Computed properties of Al5NP4 (R3m)

This crystal was modelled from Ga5NP4 (R3m; itself made from GaP by substitution) by replacing Ga by Al.

The geometry is from PBE (VASP, 520 eV cutoff) under symmetry constraints. Single-point runs followed with LAK (VASP). Values from the machine-learned potential MACE-MPA-0 follow a separate relaxation.

Computing times, on virtual CPUs of a shared server
Method | k-points | One run
PBE (VASP) | 8×8×8 | 2.8 min on 1 CPU
LAK (VASP) | 8×8×8 | 7.4 min on 2 CPUs
MACE-MPA-0 | n/a | under 1 s on 1 CPU
One run is the wall time to compute the 10-atom cell from scratch, at fixed geometry with those k-points, plus any analysis of its bands, orbitals and charges, which differs between methods.

A machine-learned potential finds that this structure, once disturbed, distorts and gains at least 46 meV per atom. The formation energy's elemental references include orthorhombic P.

The crystal is trigonal (R3m). Its primitive cell in JSON:
{"lattice_angstrom": [[1.8743, -3.2463, 0.0], [3.7485, 0.0, 0.0], [-1.8743, 1.0821, 15.3649]], "species": ["N", "P", "P", "P", "P", "Al", "Al", "Al", "Al", "Al"], "fractional": [[0.1508, 0.1508, 0.4524], [0.9484, 0.9484, 0.8452], [0.5448, 0.5448, 0.6343], [0.7556, 0.7556, 0.2668], [0.352, 0.352, 0.0561], [0.9999, 0.9999, 0.9996], [0.5962, 0.5962, 0.7886], [0.192, 0.192, 0.576], [0.8068, 0.8068, 0.4205], [0.4035, 0.4035, 0.2106]]}

Property | Method and value
Band gap (eV) | PBE gives 0.58, LAK gives 1.28
Formation energy (eV/atom) | PBE gives −0.582, MACE-MPA-0 gives −0.622
Volume per atom (Å³) | PBE gives 18.70, MACE-MPA-0 gives 18.65
Bulk modulus (GPa) | MACE-MPA-0 gives 101

In PBE the gap is direct; the valence edge is mainly P p; the conduction edge is mainly Al s and N s. The tight-binding model GFN1-xTB disagrees on the bulk modulus, giving 72 GPa.

At 0 K, MACE-MPA-0 finds no imaginary vibration in a supercell of 40 atoms.